Relaxed structures: Ga2TeSe

One point defect at a time was put into Ga2TeSe: Ga vacancy (next to 1 Ga and 3 Se); Te-on-Se antisite; Cu interstitial. The perfect cell has 72 atoms. Its lattice was held, and the atoms relaxed.

Ga2TeSe (P63mc), relaxed in r2SCAN+D3(BJ):
{"group": "P6_3mc", "cell": {"a": 3.921, "c": 16.526}, "sites": [["Ga", "2b", "1/3", "2/3", 0.1802], ["Ga", "2b", "1/3", "2/3", 0.3268], ["Se", "2b", "1/3", "2/3", 0.8924], ["Te", "2b", "1/3", "2/3", 0.6007]]}

Ga2TeSe (P63mc), relaxed in PBE+D3(BJ):
{"group": "P6_3mc", "cell": {"a": 3.934, "c": 16.284}, "sites": [["Ga", "2b", "1/3", "2/3", 0.6717], ["Ga", "2b", "1/3", "2/3", 0.8213], ["Se", "2b", "1/3", "2/3", 0.1038], ["Te", "2b", "1/3", "2/3", 0.4032]]}

A neutral Ga vacancy (next to 1 Ga and 3 Se) in Ga2TeSe (P63mc), 72-atom cell, relaxed in r2SCAN+D3(BJ):
71
Lattice="11.7621 0 0 -5.881 10.1863 0 0 0 16.5263" pbc="T T T"
Te 1.964 1.125 1.586
Te 5.878 1.125 1.619
Te 9.812 1.125 1.619
Te 0.008 4.51 1.624
Te 3.919 4.51 1.624
Te 7.845 4.519 1.631
Te -1.952 7.91 1.618
Te 1.964 7.912 1.632
Te 5.88 7.91 1.618
Ga 0.018 2.243 2.938
Ga 3.91 2.243 2.938
Ga 7.845 2.249 2.932
Ga -1.95 5.649 2.934
Ga 1.964 5.646 2.94
Ga 5.877 5.649 2.934
Ga -0.001 9.047 2.934
Ga 3.929 9.047 2.934
Ga -3.917 9.055 2.913
Ga -3.917 9.057 5.35
Ga 0.015 2.248 5.372
Ga 3.913 2.248 5.372
Ga 7.845 2.251 5.364
Ga 1.964 5.647 5.375
Ga -1.951 5.653 5.366
Ga 5.879 5.653 5.366
Ga 0 9.053 5.367
Ga 3.927 9.053 5.367
Se 7.845 4.523 6.439
Se -1.963 7.92 6.444
Se 1.964 7.919 6.446
Se 5.891 7.92 6.444
Se 1.964 1.114 6.472
Se 5.881 1.126 6.455
Se 9.809 1.126 6.455
Se 0.003 4.516 6.458
Se 3.925 4.516 6.458
Te 7.845 2.316 9.812
Te 1.964 5.731 9.853
Te -2.028 5.781 9.902
Te 5.956 5.781 9.902
Te -0.049 9.059 9.926
Te 3.976 9.059 9.926
Te 0.125 2.293 10.131
Te 3.803 2.293 10.131
Te -3.917 9.422 10.633
Ga 5.918 1.171 11.162
Ga 9.772 1.171 11.162
Ga 7.845 4.532 11.219
Ga -0.034 4.667 11.17
Ga 3.961 4.667 11.17
Ga 1.964 7.973 11.201
Ga -1.916 7.932 11.406
Ga 5.844 7.932 11.406
Ga 1.964 1.52 12.112
Ga 5.875 1.098 13.579
Ga 9.815 1.098 13.579
Ga 0.002 4.49 13.587
Ga 3.926 4.49 13.587
Ga 1.964 7.916 13.65
Ga 7.845 4.451 13.667
Ga -2.006 7.81 13.83
Ga 5.934 7.81 13.83
Se 0.234 2.107 14.225
Se 3.693 2.107 14.225
Se 7.845 2.199 14.715
Se 1.964 5.63 14.681
Se 0.012 9.045 14.737
Se 3.915 9.045 14.737
Se -1.927 5.488 14.78
Se 5.854 5.488 14.78
Se -3.917 8.839 14.851

A neutral Ga vacancy (next to 1 Ga and 3 Se) in Ga2TeSe (P63mc), 72-atom cell, relaxed in PBE+D3(BJ):
71
Lattice="11.8024 0 0 -5.9012 10.2211 0 0 0 16.2839" pbc="T T T"
Te 1.971 1.131 1.486
Te 5.894 1.13 1.526
Te 9.849 1.13 1.526
Te 0.01 4.523 1.534
Te 3.931 4.523 1.534
Te 7.872 4.535 1.545
Te -1.96 7.938 1.528
Te 1.971 7.937 1.545
Te 5.901 7.938 1.528
Ga -3.931 9.091 2.843
Ga 0.022 2.248 2.872
Ga 3.919 2.248 2.872
Ga 7.872 2.252 2.859
Ga -1.953 5.668 2.864
Ga 1.971 5.663 2.875
Ga 5.894 5.668 2.864
Ga -0.002 9.079 2.865
Ga 3.943 9.079 2.865
Ga 0.019 2.254 5.321
Ga 3.922 2.254 5.321
Ga 7.872 2.256 5.306
Ga -1.955 5.673 5.311
Ga 1.971 5.664 5.325
Ga 5.896 5.673 5.311
Ga -3.931 9.092 5.295
Ga 0 9.085 5.313
Ga 3.941 9.085 5.313
Se 5.9 1.131 6.424
Se 9.843 1.131 6.424
Se 0.003 4.529 6.432
Se 3.939 4.529 6.432
Se 7.872 4.537 6.402
Se -1.971 7.949 6.412
Se 1.971 7.947 6.415
Se 5.912 7.949 6.412
Se 1.971 1.115 6.451
Te 7.872 2.322 9.607
Te 1.971 5.743 9.65
Te -2.036 5.797 9.689
Te 5.977 5.797 9.689
Te -0.048 9.086 9.711
Te 3.989 9.086 9.711
Te 0.142 2.287 9.934
Te 3.799 2.287 9.934
Te -3.931 9.47 10.419
Ga 5.933 1.173 10.973
Ga 9.81 1.173 10.973
Ga 7.872 4.545 11.031
Ga -0.038 4.677 10.985
Ga 3.979 4.677 10.985
Ga 1.971 7.998 11.009
Ga -1.927 7.959 11.208
Ga 5.868 7.959 11.208
Ga 1.971 1.516 11.971
Ga 5.894 1.103 13.407
Ga 9.85 1.103 13.407
Ga 0 4.505 13.418
Ga 3.941 4.505 13.418
Ga 7.872 4.472 13.491
Ga 1.971 7.941 13.47
Ga -2.012 7.845 13.646
Ga 5.953 7.845 13.646
Se 0.242 2.11 14.085
Se 3.699 2.11 14.085
Se 1.971 5.65 14.53
Se 7.872 2.209 14.562
Se -1.938 5.517 14.629
Se 5.879 5.517 14.629
Se 0.014 9.074 14.583
Se 3.927 9.074 14.583
Se -3.931 8.918 14.663

A neutral Te-on-Se antisite in Ga2TeSe (P63mc), 72-atom cell, relaxed in r2SCAN+D3(BJ):
{"group": "P3m1", "cell": {"a": 11.762, "c": 16.526}, "sites": [["Ga", "1a", 0, 0, 0.6808], ["Ga", "1a", 0, 0, 0.8273], ["Ga", "1b", "1/3", "2/3", 0.6801], ["Ga", "1b", "1/3", "2/3", 0.8268], ["Ga", "1c", "2/3", "1/3", 0.6808], ["Ga", "1c", "2/3", "1/3", 0.8274], ["Ga", "3d", 0.2218, 0.4436, 0.1792], ["Ga", "3d", 0.2221, 0.4442, 0.3259], ["Ga", "3d", 0.2255, 0.1128, 0.1797], ["Ga", "3d", 0.2314, 0.1157, 0.326], ["Ga", "3d", 0.5555, 0.111, 0.3252], ["Ga", "3d", 0.5556, 0.1112, 0.1786], ["Ga", "6e", 0.0001, 0.3336, 0.8275], ["Ga", "6e", 0.0003, 0.3341, 0.681], ["Se", "1b", "1/3", "2/3", 0.3911], ["Se", "1c", "2/3", "1/3", 0.3908], ["Se", "3d", 0.2222, 0.1111, 0.8928], ["Se", "3d", 0.2224, 0.4449, 0.8928], ["Se", "3d", 0.5556, 0.1112, 0.893], ["Se", "6e", 0.3363, 0.0003, 0.392], ["Te", "1a", 0, 0, 0.1037], ["Te", "1a", 0, 0, 0.4014], ["Te", "1b", "1/3", "2/3", 0.1007], ["Te", "1c", "2/3", "1/3", 0.099], ["Te", "3d", 0.2221, 0.4441, 0.6009], ["Te", "3d", 0.223, 0.1115, 0.6021], ["Te", "3d", 0.5556, 0.1112, 0.6011], ["Te", "6e", 0.0003, 0.3336, 0.099]]}

A neutral Te-on-Se antisite in Ga2TeSe (P63mc), 72-atom cell, relaxed in PBE+D3(BJ):
{"group": "P3m1", "cell": {"a": 11.802, "c": 16.284}, "sites": [["Ga", "1a", 0, 0, 0.6792], ["Ga", "1a", 0, 0, 0.8287], ["Ga", "1b", "1/3", "2/3", 0.6784], ["Ga", "1b", "1/3", "2/3", 0.828], ["Ga", "1c", "2/3", "1/3", 0.6792], ["Ga", "1c", "2/3", "1/3", 0.8287], ["Ga", "3d", 0.2217, 0.4435, 0.1781], ["Ga", "3d", 0.222, 0.444, 0.3277], ["Ga", "3d", 0.2257, 0.1129, 0.1782], ["Ga", "3d", 0.2316, 0.1158, 0.3274], ["Ga", "3d", 0.5555, 0.111, 0.327], ["Ga", "3d", 0.5556, 0.1111, 0.1774], ["Ga", "6e", 0.0001, 0.3336, 0.829], ["Ga", "6e", 0.0003, 0.3342, 0.6795], ["Se", "1b", "1/3", "2/3", 0.395], ["Se", "1c", "2/3", "1/3", 0.3948], ["Se", "3d", 0.2222, 0.1111, 0.8965], ["Se", "3d", 0.2225, 0.445, 0.8964], ["Se", "3d", 0.5556, 0.1113, 0.8967], ["Se", "6e", 0.3362, 0.0003, 0.3961], ["Te", "1a", 0, 0, 0.1001], ["Te", "1a", 0, 0, 0.4046], ["Te", "1b", "1/3", "2/3", 0.0972], ["Te", "1c", "2/3", "1/3", 0.0954], ["Te", "3d", 0.222, 0.444, 0.5969], ["Te", "3d", 0.2232, 0.1116, 0.5982], ["Te", "3d", 0.5556, 0.1112, 0.5971], ["Te", "6e", 0.0004, 0.3338, 0.0952]]}

A neutral Cu interstitial in Ga2TeSe (P63mc), 72-atom cell, relaxed in r2SCAN+D3(BJ):
{"group": "P3m1", "cell": {"a": 11.762, "c": 16.526}, "sites": [["Cu", "1a", 0, 0, 0.0256], ["Ga", "1a", 0, 0, 0.1835], ["Ga", "1a", 0, 0, 0.3305], ["Ga", "1b", "1/3", "2/3", 0.18], ["Ga", "1b", "1/3", "2/3", 0.3268], ["Ga", "1c", "2/3", "1/3", 0.1788], ["Ga", "1c", "2/3", "1/3", 0.3264], ["Ga", "3d", 0.1109, 0.5554, 0.6796], ["Ga", "3d", 0.1113, 0.5557, 0.8268], ["Ga", "3d", 0.1121, 0.2242, 0.6786], ["Ga", "3d", 0.1159, 0.2317, 0.8254], ["Ga", "3d", 0.4439, 0.2219, 0.6794], ["Ga", "3d", 0.4442, 0.2221, 0.8265], ["Ga", "6e", 0.3342, 0.0009, 0.3274], ["Ga", "6e", 0.3386, 0.0044, 0.1803], ["Se", "1a", 0, 0, 0.8842], ["Se", "1b", "1/3", "2/3", 0.8925], ["Se", "1c", "2/3", "1/3", 0.8921], ["Se", "3d", 0.1111, 0.5555, 0.3924], ["Se", "3d", 0.1117, 0.2234, 0.3926], ["Se", "3d", 0.4454, 0.2227, 0.3929], ["Se", "6e", 0.0001, 0.3341, 0.8933], ["Te", "1a", 0, 0, 0.6013], ["Te", "1b", "1/3", "2/3", 0.6001], ["Te", "1c", "2/3", "1/3", 0.6003], ["Te", "3d", 0.1113, 0.5556, 0.0994], ["Te", "3d", 0.1136, 0.2272, 0.1008], ["Te", "3d", 0.4453, 0.2226, 0.0972], ["Te", "6e", 0.334, 0.0002, 0.599]]}

A neutral Cu interstitial in Ga2TeSe (P63mc), 72-atom cell, relaxed in PBE+D3(BJ):
{"group": "P3m1", "cell": {"a": 11.802, "c": 16.284}, "sites": [["Cu", "1a", 0, 0, 0.0255], ["Ga", "1a", 0, 0, 0.1831], ["Ga", "1a", 0, 0, 0.3329], ["Ga", "1b", "1/3", "2/3", 0.1794], ["Ga", "1b", "1/3", "2/3", 0.329], ["Ga", "1c", "2/3", "1/3", 0.1773], ["Ga", "1c", "2/3", "1/3", 0.328], ["Ga", "3d", 0.1105, 0.5553, 0.6781], ["Ga", "3d", 0.111, 0.5555, 0.8283], ["Ga", "3d", 0.1127, 0.2254, 0.6762], ["Ga", "3d", 0.1169, 0.2338, 0.8258], ["Ga", "3d", 0.4435, 0.2218, 0.6777], ["Ga", "3d", 0.4438, 0.2219, 0.8276], ["Ga", "6e", 0.3347, 0.0013, 0.3297], ["Ga", "6e", 0.3395, 0.0053, 0.1797], ["Se", "1a", 0, 0, 0.8824], ["Se", "1b", "1/3", "2/3", 0.8959], ["Se", "1c", "2/3", "1/3", 0.8949], ["Se", "3d", 0.1112, 0.5556, 0.3966], ["Se", "3d", 0.1118, 0.2235, 0.3963], ["Se", "3d", 0.4458, 0.2229, 0.3972], ["Se", "6e", 0.334, 0.0001, 0.8969], ["Te", "1a", 0, 0, 0.5979], ["Te", "1b", "1/3", "2/3", 0.5964], ["Te", "1c", "2/3", "1/3", 0.5964], ["Te", "3d", 0.1113, 0.5557, 0.0963], ["Te", "3d", 0.1147, 0.2294, 0.098], ["Te", "3d", 0.4451, 0.2226, 0.0932], ["Te", "6e", 0.3344, 0.0003, 0.5944]]}
